Relaxed structures: Hf2Zr7

Films of Hf2Zr7 with (10-10) faces were cut to different thicknesses. Each has the bulk's composition, and bare surfaces. The in-plane lattice was held at the bulk's, and all atoms relaxed.

Hf2Zr7 (P-62m), relaxed in PBEsol:
{"group": "P-62m", "cell": {"a": 8.618, "c": 3.102}, "sites": [["Hf", "2c", "1/3", "2/3", 0], ["Zr", "1b", 0, 0, 0.5], ["Zr", "3f", 0, 0.3204, 0], ["Zr", "3g", 0, 0.6512, 0.5]]}

The (10-10) surface of Hf2Zr7 (P-62m), 7.5 Å film, relaxed in r2SCAN:
9
Lattice="3.1465 0 0 0 8.7359 0 0 0 18.2077" pbc="T T F"
Zr 1.573 6.039 6.601
Hf 0 8.726 6.582
Zr 0 2.951 6.89
Zr 1.573 1.17 9.104
Zr 1.573 4.381 9.104
Zr 0 7.063 9.104
Zr 0 2.951 11.317
Zr 1.573 6.039 11.607
Hf 0 8.726 11.626

The (10-10) surface of Hf2Zr7 (P-62m), 7.5 Å film, relaxed in PBEsol:
9
Lattice="3.1025 0 0 0 8.6175 0 0 0 18.2077" pbc="T T F"
Zr 1.551 5.889 6.62
Hf 0 8.609 6.666
Zr 0 2.942 6.873
Zr 1.551 1.184 9.104
Zr 1.551 4.314 9.104
Zr 0 7.018 9.104
Zr 0 2.942 11.335
Hf 0 8.609 11.542
Zr 1.551 5.889 11.587

The (10-10) surface of Hf2Zr7 (P-62m), 14.9 Å film, relaxed in r2SCAN:
18
Lattice="3.1465 0 0 0 8.7359 0 0 0 25.6712" pbc="T T F"
Hf 0 0.026 6.561
Zr 1.573 6.084 6.608
Zr 0 3.042 6.724
Zr 1.573 1.266 8.908
Zr 1.573 4.324 8.999
Zr 0 7.143 9.068
Zr 0 2.893 11.476
Hf 0 8.706 11.585
Zr 1.573 5.827 11.75
Zr 1.573 1.459 13.922
Hf 0 4.338 14.086
Zr 0 7.261 14.195
Zr 0 2.775 16.603
Zr 1.573 8.692 16.672
Zr 1.573 5.634 16.763
Zr 0 7.41 18.947
Zr 1.573 1.716 19.063
Hf 0 4.394 19.11

The (10-10) surface of Hf2Zr7 (P-62m), 14.9 Å film, relaxed in PBEsol:
18
Lattice="3.1025 0 0 0 8.6175 0 0 0 25.6712" pbc="T T F"
Hf 0 0.027 6.66
Zr 1.551 5.958 6.673
Zr 0 3.013 6.794
Zr 1.551 1.258 8.965
Zr 1.551 4.264 9.058
Zr 0 7.046 9.116
Zr 0 2.869 11.494
Hf 0 8.585 11.601
Zr 1.551 5.759 11.755
Zr 1.551 1.45 13.917
Hf 0 4.276 14.07
Zr 0 7.177 14.177
Zr 0 2.738 16.555
Zr 1.551 8.573 16.614
Zr 1.551 5.567 16.707
Zr 0 7.322 18.878
Zr 1.551 1.649 18.999
Hf 0 4.336 19.011

The (10-10) surface of Hf2Zr7 (P-62m), 22.4 Å film, relaxed in r2SCAN:
27
Lattice="3.1465 0 0 0 8.7359 0 0 0 33.1347" pbc="T T F"
Hf 0 0.053 6.52
Zr 1.573 6.104 6.551
Zr 0 3.069 6.683
Zr 1.573 1.288 8.87
Zr 1.573 4.355 8.955
Zr 0 7.168 9.016
Zr 0 2.913 11.424
Hf 0 8.72 11.545
Zr 1.573 5.849 11.678
Zr 1.573 1.48 13.907
Hf 0 4.327 14.049
Zr 0 7.287 14.149
Zr 0 2.748 16.567
Zr 1.573 5.642 16.567
Zr 1.573 8.688 16.567
Zr 0 7.287 18.986
Hf 0 4.327 19.086
Zr 1.573 1.48 19.227
Zr 1.573 5.849 21.457
Hf 0 8.72 21.59
Zr 0 2.913 21.71
Zr 0 7.168 24.119
Zr 1.573 4.355 24.18
Zr 1.573 1.288 24.265
Zr 0 3.069 26.452
Hf 0 0.053 26.615
Zr 1.573 6.104 26.584

The (10-10) surface of Hf2Zr7 (P-62m), 22.4 Å film, relaxed in PBEsol:
27
Lattice="3.1025 0 0 0 8.6175 0 0 0 33.1347" pbc="T T F"
Hf 0 0.058 6.672
Zr 1.551 5.986 6.664
Zr 0 3.039 6.805
Zr 1.551 1.285 8.981
Zr 1.551 4.3 9.057
Zr 0 7.071 9.11
Zr 0 2.884 11.497
Hf 0 8.599 11.61
Zr 1.551 5.78 11.731
Zr 1.551 1.46 13.944
Hf 0 4.265 14.08
Zr 0 7.185 14.185
Zr 0 2.702 16.567
Zr 1.551 5.553 16.567
Zr 1.551 8.563 16.567
Zr 0 7.185 18.95
Hf 0 4.265 19.055
Zr 1.551 1.46 19.191
Zr 1.551 5.78 21.404
Hf 0 8.599 21.525
Zr 0 2.884 21.638
Zr 0 7.071 24.024
Zr 1.551 4.3 24.078
Zr 1.551 1.285 24.154
Zr 0 3.039 26.329
Hf 0 0.058 26.463
Zr 1.551 5.986 26.471
